Relaxed structures: LiMg2

In LiMg2, one Mg atom in 16 (next to 12 Mg) was replaced by Ag or Pb. All runs used one cell of 24 atoms, in which the atoms and the lattice relaxed.

LiMg2 (P-3m1), relaxed in PBEsol (VASP):
{"group": "P-3m1", "cell": {"a": 3.158, "c": 15.061}, "sites": [["Li", "2d", "1/3", "2/3", 0.4184], ["Mg", "2d", "1/3", "2/3", 0.0846], ["Mg", "2d", "1/3", "2/3", 0.7439]]}

Ag substituting for Mg (next to 12 Mg) in LiMg2 (P-3m1), 1 in 16, relaxed in PBEsol (VASP):
{"group": "P3m1", "cell": {"a": 6.247, "c": 14.983}, "sites": [["Ag", "1a", 0, 0, 0.9166], ["Li", "1a", 0, 0, 0.5831], ["Li", "1c", "2/3", "1/3", 0.4191], ["Li", "3d", 0.0029, 0.5014, 0.5822], ["Li", "3d", 0.1664, 0.3329, 0.4187], ["Mg", "1a", 0, 0, 0.2542], ["Mg", "1c", "2/3", "1/3", 0.0863], ["Mg", "1c", "2/3", "1/3", 0.741], ["Mg", "3d", 0.0008, 0.5004, 0.2548], ["Mg", "3d", 0.1644, 0.3287, 0.7492], ["Mg", "3d", 0.1646, 0.3293, 0.0798], ["Mg", "3d", 0.502, 0.0041, 0.9151]]}

Pb substituting for Mg (next to 12 Mg) in LiMg2 (P-3m1), 1 in 16, relaxed in PBEsol (VASP):
{"group": "P3m1", "cell": {"a": 6.32, "c": 15.144}, "sites": [["Li", "1a", 0, 0, 0.5831], ["Li", "1c", "2/3", "1/3", 0.4195], ["Li", "3d", 0.1655, 0.331, 0.4196], ["Li", "3d", 0.5001, 0.0001, 0.581], ["Mg", "1a", 0, 0, 0.2561], ["Mg", "1c", "2/3", "1/3", 0.0853], ["Mg", "1c", "2/3", "1/3", 0.7414], ["Mg", "3d", 0.1683, 0.3366, 0.0855], ["Mg", "3d", 0.1684, 0.3369, 0.7415], ["Mg", "3d", 0.5002, 0.0005, 0.2581], ["Mg", "3d", 0.5007, 0.0014, 0.9139], ["Pb", "1a", 0, 0, 0.9162]]}
